Relaxed structures: K2NaAg3C6N6

One point defect at a time was put into K2NaAg3C6N6: N vacancy; Ag vacancy; Na-on-Ag antisite. The perfect cell has 36 atoms. Its lattice was held, and the atoms relaxed.

K2NaAg3C6N6 (P-31m), relaxed in r2SCAN:
{"group": "P-31m", "cell": {"a": 6.88, "c": 8.688}, "sites": [["Ag", "3g", 0, 0.5, 0.5], ["C", "6k", 0, 0.3647, 0.2906], ["K", "2c", "1/3", "2/3", 0], ["N", "6k", 0, 0.2947, 0.1688], ["Na", "1a", 0, 0, 0]]}

K2NaAg3C6N6 (P-31m), relaxed in r2SCAN+rVV10:
{"group": "P-31m", "cell": {"a": 6.708, "c": 8.736}, "sites": [["Ag", "3g", 0, 0.5, 0.5], ["C", "6k", 0, 0.3627, 0.2916], ["K", "2c", "1/3", "2/3", 0], ["N", "6k", 0, 0.2929, 0.1698], ["Na", "1a", 0, 0, 0]]}

A neutral N vacancy in K2NaAg3C6N6 (P-31m), 36-atom cell, spin-polarized, relaxed in r2SCAN:
35
Lattice="6.8804 0 0 -3.4402 5.9586 0 0 0 17.3756" pbc="T T T"
K 3.56 1.948 0.163
K 0.12 4.011 0.163
N -0.838 1.728 1.525
N 2.603 4.23 1.525
C 2.481 0 2.251
C -1.108 2.215 2.546
C 2.332 3.743 2.546
Ag 3.353 0 4.119
Ag 1.792 2.829 4.299
Ag -1.648 3.129 4.299
C 4.243 0 6
C 1.21 2.095 6.12
C -2.23 3.864 6.12
N 4.688 0 7.077
N 0.909 1.742 7.187
N 4.349 4.217 7.187
K 3.351 1.978 8.637
K -0.089 3.981 8.637
Na 6.753 0 8.659
N 1.954 0 10.178
N 5.747 1.781 10.174
N 2.307 4.178 10.174
C 2.452 0 11.229
C 5.549 2.197 11.242
C 2.109 3.761 11.242
Ag 3.413 0 13.041
Ag -1.714 2.993 13.093
Ag 1.726 2.966 13.093
C 4.368 0 14.857
C 1.351 2.182 14.951
C -2.089 3.777 14.951
N 4.864 0 15.91
N 1.161 1.764 16.021
N -2.279 4.194 16.021
Na 0.005 0 17.366

A neutral N vacancy in K2NaAg3C6N6 (P-31m), 36-atom cell, spin-polarized, relaxed in PBEsol:
35
Lattice="6.8498 0 0 -3.4249 5.9321 0 0 0 17.312" pbc="T T T"
K 3.517 1.921 0.183
K 0.093 4.012 0.183
N -0.856 1.741 1.513
N 2.569 4.191 1.513
C 2.451 0 2.332
C -1.103 2.277 2.524
C 2.322 3.655 2.524
Ag 3.271 0 4.168
Ag 1.82 2.69 4.23
Ag -1.605 3.242 4.23
C 4.205 0 6.001
C 1.246 2.036 6.053
C -2.179 3.896 6.053
N 4.678 0 7.073
N 0.943 1.738 7.143
N 4.368 4.195 7.143
Na 6.742 0 8.631
K 3.36 1.981 8.596
K -0.065 3.951 8.596
N 1.985 0 10.122
N 5.729 1.8 10.145
N 2.304 4.132 10.145
C 2.466 0 11.189
C 5.527 2.213 11.221
C 2.102 3.719 11.221
Ag 3.377 0 12.995
Ag 1.721 2.944 13.052
Ag -1.704 2.988 13.052
C 4.296 0 14.797
C 1.342 2.188 14.89
C -2.082 3.745 14.89
N 4.782 0 15.862
N 1.146 1.778 15.969
N -2.279 4.154 15.969
Na 6.819 0 17.294

A neutral N vacancy in K2NaAg3C6N6 (P-31m), 36-atom cell, spin-polarized, relaxed in r2SCAN+rVV10:
35
Lattice="6.7083 0 0 -3.3542 5.8096 0 0 0 17.472" pbc="T T T"
Na 0.051 0 0
K 3.486 1.891 0.171
K 0.132 3.919 0.171
N -0.785 1.671 1.547
N 2.57 4.138 1.547
C 2.382 0 2.261
C -1.068 2.135 2.576
C 2.286 3.675 2.576
Ag 3.277 0 4.121
Ag 1.727 2.779 4.329
Ag -1.628 3.03 4.329
C 4.149 0 6.01
C 1.152 2.042 6.148
C 4.506 3.767 6.148
N 4.571 0 7.097
N 0.862 1.692 7.219
N 4.216 4.117 7.219
Na 6.567 0 8.708
K 3.251 1.923 8.684
K -0.103 3.887 8.684
N 5.597 1.726 10.232
N 2.243 4.083 10.232
N 1.879 0 10.253
C 2.372 0 11.307
C 5.408 2.129 11.307
C 2.054 3.681 11.307
Ag 3.338 0 13.117
Ag -1.673 2.909 13.164
Ag 1.681 2.9 13.164
C 4.291 0 14.933
C 1.321 2.13 15.027
C -2.033 3.68 15.027
N 4.779 0 15.99
N 1.145 1.727 16.105
N -2.209 4.082 16.105

A neutral N vacancy in K2NaAg3C6N6 (P-31m), 36-atom cell, spin-polarized, relaxed in HSE06:
35
Lattice="7.2128 0 0 -3.6064 6.2465 0 0 0 17.1204" pbc="T T T"
K 3.719 2.057 0.147
K 0.113 4.189 0.147
N -0.919 1.827 1.469
N 2.688 4.42 1.469
C 2.73 0 2.171
C -1.194 2.318 2.482
C 2.413 3.928 2.482
Ag 3.599 0 4.05
Ag 1.865 3.026 4.25
Ag -1.742 3.221 4.25
C 4.458 0 5.948
C 1.284 2.238 6.061
C 4.891 4.008 6.061
N 4.904 0 7.019
N 0.975 1.845 7.107
N 4.581 4.401 7.107
Na 7.102 0 8.53
K 3.526 2.075 8.516
K -0.081 4.172 8.516
N 2.072 0 9.996
N 6.024 1.883 10.008
N 2.418 4.363 10.008
C 2.588 0 11.033
C 5.816 2.319 11.061
C 2.209 3.927 11.061
Ag 3.57 0 12.842
Ag -1.797 3.146 12.906
Ag 1.809 3.101 12.906
C 4.546 0 14.656
C 1.414 2.278 14.754
C -2.192 3.968 14.754
N 5.059 0 15.695
N 1.207 1.831 15.804
N -2.4 4.416 15.804
Na 7.151 0 17.09

A neutral Ag vacancy in K2NaAg3C6N6 (P-31m), 36-atom cell, spin-polarized, relaxed in r2SCAN:
{"group": "C2", "cell": {"a": 6.88, "b": 11.917, "c": 17.376, "beta": 90.0}, "sites": [["Ag", "2a", 0, 0.4968, 0], ["Ag", "4c", 0.2131, 0.7009, 0.5166], ["Ag", "4c", 0.2414, 0.2571, 0.001], ["C", "4c", 0.1305, 0.4976, 0.1058], ["C", "4c", 0.1498, 0.8083, 0.6066], ["C", "4c", 0.1729, 0.191, 0.1066], ["C", "4c", 0.189, 0.8227, 0.1046], ["C", "4c", 0.2109, 0.162, 0.5962], ["C", "4c", 0.2202, 0.5611, 0.6001], ["K", "4c", 0.0021, 0.669, 0.7547], ["K", "4c", 0.0095, 0.3393, 0.7358], ["N", "4c", 0.1325, 0.8561, 0.6646], ["N", "4c", 0.1355, 0.1577, 0.1678], ["N", "4c", 0.1556, 0.8579, 0.1656], ["N", "4c", 0.169, 0.1463, 0.6601], ["N", "4c", 0.1982, 0.4967, 0.1672], ["N", "4c", 0.2093, 0.5118, 0.6578], ["Na", "4c", 0.0047, 0.0047, 0.7494]]}

A neutral Ag vacancy in K2NaAg3C6N6 (P-31m), 36-atom cell, spin-polarized, relaxed in PBEsol:
{"group": "C2", "cell": {"a": 6.85, "b": 11.864, "c": 17.312, "beta": 90.0}, "sites": [["Ag", "2a", 0, 0.5094, 0], ["Ag", "4c", 0.2087, 0.3013, 0.4825], ["Ag", "4c", 0.2326, 0.74, 0.9988], ["C", "4c", 0.1256, 0.5054, 0.8945], ["C", "4c", 0.1481, 0.1939, 0.3935], ["C", "4c", 0.1682, 0.806, 0.894], ["C", "4c", 0.1931, 0.1774, 0.8964], ["C", "4c", 0.2188, 0.8379, 0.4053], ["C", "4c", 0.2252, 0.436, 0.3988], ["K", "4c", 0.0048, 0.3306, 0.2442], ["K", "4c", 0.0132, 0.6608, 0.2659], ["N", "4c", 0.1327, 0.8402, 0.8322], ["N", "4c", 0.1348, 0.1448, 0.3351], ["N", "4c", 0.156, 0.1435, 0.8346], ["N", "4c", 0.1764, 0.8529, 0.3406], ["N", "4c", 0.1917, 0.504, 0.8322], ["N", "4c", 0.213, 0.487, 0.3411], ["Na", "4c", 0.0089, 0.9951, 0.25]]}

A neutral Ag vacancy in K2NaAg3C6N6 (P-31m), 36-atom cell, spin-polarized, relaxed in r2SCAN+rVV10:
{"group": "C2", "cell": {"a": 6.708, "b": 11.619, "c": 17.472, "beta": 90.0}, "sites": [["Ag", "2b", 0, 0.4969, 0.5], ["Ag", "4c", 0.2187, 0.6984, 0.0149], ["Ag", "4c", 0.2464, 0.2512, 0.5006], ["C", "4c", 0.1353, 0.4959, 0.605], ["C", "4c", 0.1505, 0.8064, 0.105], ["C", "4c", 0.1776, 0.185, 0.6061], ["C", "4c", 0.1881, 0.8188, 0.6047], ["C", "4c", 0.2015, 0.1592, 0.0968], ["C", "4c", 0.2143, 0.5542, 0.0973], ["K", "4c", 0.0016, 0.6647, 0.7471], ["K", "4c", 0.0037, 0.3354, 0.2378], ["N", "4c", 0.1301, 0.8529, 0.1634], ["N", "4c", 0.1405, 0.1522, 0.6673], ["N", "4c", 0.1574, 0.8544, 0.6659], ["N", "4c", 0.1606, 0.1426, 0.1606], ["N", "4c", 0.2028, 0.5059, 0.1556], ["N", "4c", 0.2043, 0.4937, 0.666], ["Na", "4c", 0.001, 0.0007, 0.7512]]}

A neutral Ag vacancy in K2NaAg3C6N6 (P-31m), 36-atom cell, spin-polarized, relaxed in HSE06:
{"group": "C2", "cell": {"a": 7.213, "b": 12.493, "c": 17.12, "beta": 90.0}, "sites": [["Ag", "2b", 0, 0.4909, 0.5], ["Ag", "4c", 0.2045, 0.6964, 0.0193], ["Ag", "4c", 0.239, 0.2535, 0.5019], ["C", "4c", 0.127, 0.4925, 0.6075], ["C", "4c", 0.1443, 0.8013, 0.1095], ["C", "4c", 0.1713, 0.1885, 0.6089], ["C", "4c", 0.1914, 0.8174, 0.6052], ["C", "4c", 0.2211, 0.158, 0.0953], ["C", "4c", 0.2223, 0.5621, 0.1037], ["K", "4c", 0.0023, 0.6648, 0.2562], ["K", "4c", 0.0141, 0.3363, 0.2333], ["N", "4c", 0.1322, 0.8516, 0.1661], ["N", "4c", 0.1345, 0.1545, 0.67], ["N", "4c", 0.1564, 0.8517, 0.6663], ["N", "4c", 0.1758, 0.1434, 0.1594], ["N", "4c", 0.1941, 0.493, 0.669], ["N", "4c", 0.2104, 0.509, 0.1591], ["Na", "4c", 0.0087, 0.0007, 0.2493]]}

A neutral Na-on-Ag antisite in K2NaAg3C6N6 (P-31m), 36-atom cell, relaxed in r2SCAN:
36
Lattice="6.8804 0 0 -3.4402 5.9586 0 0 0 17.3756" pbc="T T T"
Na 6.821 0.058 0.065
K 3.419 2.077 0.147
N -1.016 1.904 1.525
N 2.27 4.361 1.596
N -1.298 5.873 1.644
C 2.088 0.529 2.634
C 1.961 3.793 2.566
C 5.661 2.044 2.664
Ag 1.655 2.204 3.987
Na -0.006 4.958 4.347
Ag 5.22 2.201 4.7
C 1.21 2.04 6.022
C 4.787 0.53 6.053
C -1.968 3.793 6.119
N 1.281 5.864 7.036
N -2.281 4.358 7.09
N 1.007 1.898 7.161
K 3.451 2.073 8.538
Na 0.05 0.054 8.621
K 0.036 4.025 8.741
N 2.061 0.121 10.128
N 5.81 1.781 10.129
N 2.499 4.234 10.158
C 2.53 0.109 11.193
C 5.583 2.206 11.188
C 2.236 3.823 11.214
Ag 3.435 0.115 13.031
Ag 1.76 3.016 13.043
Ag 5.108 3.013 13.018
C 4.633 3.824 14.845
C 4.339 0.112 14.868
C 1.285 2.211 14.873
N 4.809 0.124 15.933
N 1.058 1.786 15.932
N 4.371 4.237 15.9
K -0.048 4.031 17.321

A neutral Na-on-Ag antisite in K2NaAg3C6N6 (P-31m), 36-atom cell, relaxed in PBEsol:
36
Lattice="6.8498 0 0 -3.4249 5.9321 0 0 0 17.312" pbc="T T T"
Na 6.756 0.053 0.059
K 3.391 2.067 0.169
N -1.048 1.909 1.544
N 2.233 4.334 1.589
N -1.279 5.835 1.653
C 2.008 0.554 2.62
C 1.893 3.757 2.553
C -1.163 2.04 2.705
Ag 1.518 2.181 3.922
Na -0.006 4.982 4.328
Ag 5.322 2.181 4.732
C 1.152 2.038 5.949
C 4.832 0.554 6.033
C -1.904 3.757 6.101
N 1.266 5.832 6.998
N 1.037 1.907 7.109
N -2.244 4.333 7.065
K 3.448 2.066 8.485
Na 0.084 0.052 8.595
K 0.064 4.005 8.704
N 2.097 0.125 10.081
N 5.787 1.791 10.088
N 2.499 4.189 10.127
C 2.554 0.139 11.158
C 5.534 2.199 11.156
C 2.255 3.768 11.192
Ag 3.42 0.181 12.983
Ag 1.813 2.964 13.001
Ag 5.026 2.964 12.964
C 4.286 0.14 14.808
C 1.306 2.2 14.81
C 4.585 3.769 14.773
N 4.34 4.19 15.837
N 4.743 0.127 15.885
N 1.052 1.793 15.877
K -0.074 4.006 17.261
